Relaxed structures: ScTaO4

The amount of F in ScTaO4 was varied, by putting it in place of one O atom (site 4 of 4) in cells of 24 and 12 atoms. In each cell the atoms and the lattice relaxed.

F substituting for O (site 4 of 4) in ScTaO4 (Pc), 6.25% F, relaxed in LDA:
24
Lattice="4.095 0.0069 5.0352 -4.9374 5.0124 0.0001 -4.9849 -5.0595 0.0256" pbc="T T T"
O -7.113 -0.012 0.122
O -2.129 0.007 0.118
O -5.515 -2.145 0.832
F -5.434 2.934 0.867
Sc -3.686 4.032 1.016
Sc -3.783 -1.058 1.055
Ta -6.658 1.366 1.537
Ta -1.646 1.444 1.474
O -4.965 0.496 1.674
O 0.004 0.48 1.689
O -3.122 2.583 2.428
O -3.143 -2.491 2.473
O -7.543 -0.068 2.626
O -2.585 -0.058 2.64
O -0.975 -2.939 3.308
O -1.007 2.079 3.369
Sc -4.185 1.008 3.567
Sc 0.713 1.022 3.584
Ta -2.095 3.596 3.932
Ta -2.097 -1.494 4.007
O -5.422 -0.534 4.22
O -0.433 -0.532 4.214
O -3.413 2.438 4.994
O 1.412 2.45 4.961

F substituting for O (site 4 of 4) in ScTaO4 (Pc), 12.5% F, relaxed in LDA:
12
Lattice="4.9926 0.0539 -0.0555 0.055 5.0265 -0.0293 -0.9144 -0.038 5.0807" pbc="T T T"
O 2.906 5.054 0.049
F 4.587 2.905 0.736
Sc 1.294 4.063 0.98
Ta 3.268 1.433 1.494
O -0.049 0.438 1.729
O 1.792 2.59 2.423
O 2.433 5.022 2.557
O 3.994 2.153 3.265
Sc 0.72 1.015 3.579
Ta 2.863 3.618 3.901
O -0.48 4.531 4.253
O 1.527 2.459 4.982
